Relaxed structures: ZrRhSn

In ZrRhSn, one Rh atom in 12 (9-fold site) was replaced by Ag or Ir. All runs used one cell of 36 atoms, in which the atoms and the lattice relaxed.

Ag substituting for Rh (9-fold site) in ZrRhSn (P-62c), 1 in 12, relaxed in r2SCAN:
{"group": "P-6", "cell": {"a": 7.347, "c": 14.764}, "sites": [["Ag", "1a", 0, 0, 0], ["Rh", "1b", 0, 0, 0.5], ["Rh", "2g", 0, 0, 0.2515], ["Rh", "2h", "1/3", "2/3", 0.1026], ["Rh", "2h", "1/3", "2/3", 0.3943], ["Rh", "2i", "2/3", "1/3", 0.1463], ["Rh", "2i", "2/3", "1/3", 0.3546], ["Sn", "6l", 0.2705, 0.0009, 0.3761], ["Sn", "6l", 0.2742, 0.0009, 0.1298], ["Zr", "3j", 0.4169, 0.3961, 0], ["Zr", "3k", 0.4068, 0.3886, 0.5], ["Zr", "6l", 0.0192, 0.6147, 0.2526]]}

Ag substituting for Rh (9-fold site) in ZrRhSn (P-62c), 1 in 12, relaxed in PBEsol:
{"group": "P-6", "cell": {"a": 7.315, "c": 14.547}, "sites": [["Ag", "1a", 0, 0, 0], ["Rh", "1b", 0, 0, 0.5], ["Rh", "2g", 0, 0, 0.2517], ["Rh", "2h", "1/3", "2/3", 0.1026], ["Rh", "2h", "1/3", "2/3", 0.3944], ["Rh", "2i", "2/3", "1/3", 0.1463], ["Rh", "2i", "2/3", "1/3", 0.3543], ["Sn", "6l", 0.2715, 0.0008, 0.3761], ["Sn", "6l", 0.2746, 0.0008, 0.1297], ["Zr", "3j", 0.417, 0.3944, 0], ["Zr", "3k", 0.4078, 0.3879, 0.5], ["Zr", "6l", 0.0207, 0.6153, 0.2523]]}

Ag substituting for Rh (9-fold site) in ZrRhSn (P-62c), 1 in 12, relaxed in HSE06:
{"group": "P-6", "cell": {"a": 7.324, "c": 14.683}, "sites": [["Ag", "1a", 0, 0, 0], ["Rh", "1b", 0, 0, 0.5], ["Rh", "2g", 0, 0, 0.2516], ["Rh", "2h", "1/3", "2/3", 0.1027], ["Rh", "2h", "1/3", "2/3", 0.3944], ["Rh", "2i", "2/3", "1/3", 0.1461], ["Rh", "2i", "2/3", "1/3", 0.3546], ["Sn", "6l", 0.2701, 0.0008, 0.3762], ["Sn", "6l", 0.2739, 0.0011, 0.1302], ["Zr", "3j", 0.4181, 0.3982, 0], ["Zr", "3k", 0.4076, 0.3896, 0.5], ["Zr", "6l", 0.0187, 0.6137, 0.2527]]}

Ag substituting for Rh (9-fold site) in ZrRhSn (P-62c), 1 in 12, relaxed in HSE12s:
{"group": "P-6", "cell": {"a": 7.31, "c": 14.68}, "sites": [["Ag", "1a", 0, 0, 0], ["Rh", "1b", 0, 0, 0.5], ["Rh", "2g", 0, 0, 0.2516], ["Rh", "2h", "1/3", "2/3", 0.1028], ["Rh", "2h", "1/3", "2/3", 0.3942], ["Rh", "2i", "2/3", "1/3", 0.1462], ["Rh", "2i", "2/3", "1/3", 0.3548], ["Sn", "6l", 0.2695, 0.0008, 0.3762], ["Sn", "6l", 0.2736, 0.0012, 0.1304], ["Zr", "3j", 0.4189, 0.3992, 0], ["Zr", "3k", 0.4083, 0.3903, 0.5], ["Zr", "6l", 0.0186, 0.6131, 0.2528]]}

Ir substituting for Rh (9-fold site) in ZrRhSn (P-62c), 1 in 12, relaxed in r2SCAN:
{"group": "P-6", "cell": {"a": 7.348, "c": 14.644}, "sites": [["Ir", "1a", 0, 0, 0], ["Rh", "1b", 0, 0, 0.5], ["Rh", "2g", 0, 0, 0.2517], ["Rh", "2h", "1/3", "2/3", 0.1069], ["Rh", "2h", "1/3", "2/3", 0.3934], ["Rh", "2i", "2/3", "1/3", 0.142], ["Rh", "2i", "2/3", "1/3", 0.357], ["Sn", "6l", 0.0002, 0.27, 0.1265], ["Sn", "6l", 0.0003, 0.27, 0.3756], ["Zr", "3j", 0.4007, 0.3863, 0], ["Zr", "3k", 0.4061, 0.3892, 0.5], ["Zr", "6l", 0.0162, 0.6108, 0.2506]]}

Ir substituting for Rh (9-fold site) in ZrRhSn (P-62c), 1 in 12, relaxed in PBEsol:
{"group": "P-6", "cell": {"a": 7.317, "c": 14.43}, "sites": [["Ir", "1a", 0, 0, 0], ["Rh", "1b", 0, 0, 0.5], ["Rh", "2g", 0, 0, 0.2517], ["Rh", "2h", "1/3", "2/3", 0.1067], ["Rh", "2h", "1/3", "2/3", 0.3935], ["Rh", "2i", "2/3", "1/3", 0.1421], ["Rh", "2i", "2/3", "1/3", 0.3568], ["Sn", "6l", 0.0002, 0.271, 0.1265], ["Sn", "6l", 0.0003, 0.2709, 0.3756], ["Zr", "3j", 0.4018, 0.3858, 0], ["Zr", "3k", 0.4067, 0.3884, 0.5], ["Zr", "6l", 0.0177, 0.6116, 0.2506]]}

Ir substituting for Rh (9-fold site) in ZrRhSn (P-62c), 1 in 12, relaxed in HSE06:
{"group": "P-6", "cell": {"a": 7.324, "c": 14.559}, "sites": [["Ir", "1a", 0, 0, 0], ["Rh", "1b", 0, 0, 0.5], ["Rh", "2g", 0, 0, 0.2518], ["Rh", "2h", "1/3", "2/3", 0.1073], ["Rh", "2h", "1/3", "2/3", 0.393], ["Rh", "2i", "2/3", "1/3", 0.1417], ["Rh", "2i", "2/3", "1/3", 0.3572], ["Sn", "6l", 0.0001, 0.2695, 0.1265], ["Sn", "6l", 0.0002, 0.2695, 0.3756], ["Zr", "3j", 0.4009, 0.3871, 0], ["Zr", "3k", 0.4067, 0.3902, 0.5], ["Zr", "6l", 0.0158, 0.6099, 0.2506]]}

Ir substituting for Rh (9-fold site) in ZrRhSn (P-62c), 1 in 12, relaxed in HSE12s:
{"group": "P-6", "cell": {"a": 7.31, "c": 14.55}, "sites": [["Ir", "1a", 0, 0, 0], ["Rh", "1b", 0, 0, 0.5], ["Rh", "2g", 0, 0, 0.2517], ["Rh", "2h", "1/3", "2/3", 0.1074], ["Rh", "2h", "1/3", "2/3", 0.3929], ["Rh", "2i", "2/3", "1/3", 0.1415], ["Rh", "2i", "2/3", "1/3", 0.3573], ["Sn", "6l", 0.0001, 0.269, 0.1265], ["Sn", "6l", 0.0003, 0.2689, 0.3756], ["Zr", "3j", 0.4014, 0.3877, 0], ["Zr", "3k", 0.4073, 0.3908, 0.5], ["Zr", "6l", 0.0157, 0.6092, 0.2506]]}
